Orthorhombic KV2InF10 from first principles

The starting structure is that of RbIn3F10 (Pmma), with the In on one of its sites replaced by V, and Rb replaced by K.

VASP relaxed the atoms and the lattice in PBE+U, with PBE PAW potentials (F, K_sv, V_pv, In_d), a 520 eV cutoff, Gaussian smearing of 0.05 eV, U = 3.25 eV on V d and 3×3×4 k-points along the computed cell's own vectors. r2SCAN was run once at that geometry, with no U, from the same starting spins. The spins are collinear and spin–orbit coupling is left out, so no moment has an orbital part. An atom's moment is the part within a sphere round it, so the atoms' moments needn't add up to the cell's. In a test, such moments on V to Ni lay typically 0.2 to 0.4 μB from measured ordered moments. In a test, a search of spin orders like the one below ended with antiparallel spins for three in four known antiferromagnets, and with parallel ones for seven in eight ferromagnets.

Computing times, on virtual CPUs of a shared Intel Xeon server
Method | k-points | Work | Runs | Total CPU time
PBE+U (VASP) | 3×3×4 | 1 cell of 28 atoms, relaxed | 10 | 6.5 h
r2SCAN (VASP) | 3×3×4 | 1 cell of 28 atoms, fixed geometry | 1 | 76 min
A total includes any relaxation, mostly from another method's geometry, and further runs for band edges, spin states, other properties or references, whose cells and meshes can differ.

The PBE+U formation energy is against the pure elements, each relaxed by the same method but with no U on V. It includes the fitted corrections of Wang et al. (2021) that the Materials Project uses: −0.462 eV for each F and −1.700 eV for each V. In a test on known compounds, such values lay typically 0.05 eV per atom from measured enthalpies, and over 0.18 in one case of ten. It doesn't show whether the crystal is stable against other compounds.

The crystal is orthorhombic (Pmma). Its 28-atom cell in fractional coordinates:
a, b, c = 7.942, 7.529, 6.497 Å; α, β, γ = 90°, 90°, 90°
F 0.0618 0.2088 0.2001
F 0.4382 0.7912 0.2001
F 0.9382 0.2088 0.7999
F 0.5618 0.7912 0.7999
F 0.4382 0.2088 0.2001
F 0.0618 0.7912 0.2001
F 0.5618 0.2088 0.7999
F 0.9382 0.7912 0.7999
F 0 0 0.5
F 0.5 0 0.5
F 0.75 0 0.1051
F 0.25 0 0.8949
F 0.0159 0.5 0.6772
F 0.4841 0.5 0.6772
F 0.9841 0.5 0.3228
F 0.5159 0.5 0.3228
F 0.75 0.7305 0.4485
F 0.75 0.2695 0.4485
F 0.25 0.7305 0.5515
F 0.25 0.2695 0.5515
K 0.75 0.5 0.9961
K 0.25 0.5 0.0039
V 0.5 0.271 0.5
V 0 0.729 0.5
V 0 0.271 0.5
V 0.5 0.729 0.5
In 0.5 0 0
In 0 0 0

Spin moments in μB, in the same order of atoms:
PBE+U: 0.00 0.00 0.00 0.00 0.00 0.00 0.00 0.00 0.00 0.00 0.00 0.00 0.00 0.00 0.00 0.00 0.00 0.00 0.00 0.00 0.00 0.00 1.90 1.90 −1.90 −1.90 0.00 0.00
r2SCAN: 0.00 0.00 0.00 0.00 0.00 0.00 0.00 0.00 0.00 0.00 0.00 0.00 0.00 0.00 0.00 0.00 0.00 0.00 0.00 0.00 0.00 0.00 1.86 1.86 −1.86 −1.86 0.00 0.00

Net spin moment of the 28-atom cell: PBE+U gives 0.00 μB, r2SCAN gives 0.00 μB
Formation energy: PBE+U gives −3.085 eV/atom
Volume: PBE+U gives 13.87 Å³ per atom

In PBE+U the state given has antiparallel spins that cancel, and a gap at the computed k-points. Its spins started with sizes of 3 μB on V. The crystal was first relaxed from a start with parallel spins, and two other patterns of signs were then tried at that geometry. The lower lay 8 meV per atom of V below the first state, so it was relaxed in its turn and is the one given. The first had parallel spins, with a net moment of 8.00 μB for this cell. So small a difference leaves the true order open. The relaxation kept the symmetry of the atoms and their starting spins. Any distortions of under 0.02 Å were then averaged out.